Computed properties of SnGe4Se5 (C2/m)

The starting structure is a calculated one from the Alexandria database (agm006126533).

Structure relaxed by PBEsol in the program GPAW. Relaxed separately: the machine-learned potential SevenNet-l3i5 and r2SCAN (VASP).

Computing times, on virtual CPUs of a shared Intel Xeon server
Method | k-points | One run
PBEsol (GPAW) | 7×7×7 | 9.6 min on 8 CPUs
r2SCAN (VASP) | 7×7×7 | not given
MVS (VASP) | 7×7×7 | not given
SevenNet-l3i5 | n/a | under 1 s on 1 CPU
One run is the wall time to compute the 10-atom cell from scratch, at fixed geometry with those k-points, plus any analysis of its bands, orbitals and charges, which differs between methods.

A machine-learned potential finds that this structure, once disturbed, distorts and gains at least 20 meV per atom.

The crystal is monoclinic (C2/m). Its primitive cell in POSCAR format:
SnGe4Se5
1.0
0 -3.9827 0
-6.6122 1.9914 0.0053
-1.7961 1.9914 -8.5092
Ge Se Sn
4 5 1
Direct
0.8009 0.3967 0.205
0.1991 0.6033 0.795
0.6003 0.7978 0.4029
0.3997 0.2022 0.5971
0 0.5 0.5
0.7966 0.9035 0.6897
0.2034 0.0965 0.3103
0.6075 0.3205 0.8945
0.3925 0.6795 0.1055
0 0 0

Sn has 6 Se at 2.90 to 2.92 Å; Ge has 6 Se at 2.73 to 2.85 Å.

Method | Formation energy (eV/atom) | Volume per atom (Å³) | Bulk modulus (GPa)
PBEsol | −0.281 | 22.41 | n/a
SevenNet-l3i5 | −0.253 | 23.94 | 55
r2SCAN | −0.185 | 23.22 | n/a

It has no band gap in PBEsol.

At 0 K, SevenNet-l3i5 finds it unstable, with imaginary vibration at the zone centre (down to 80i cm⁻¹).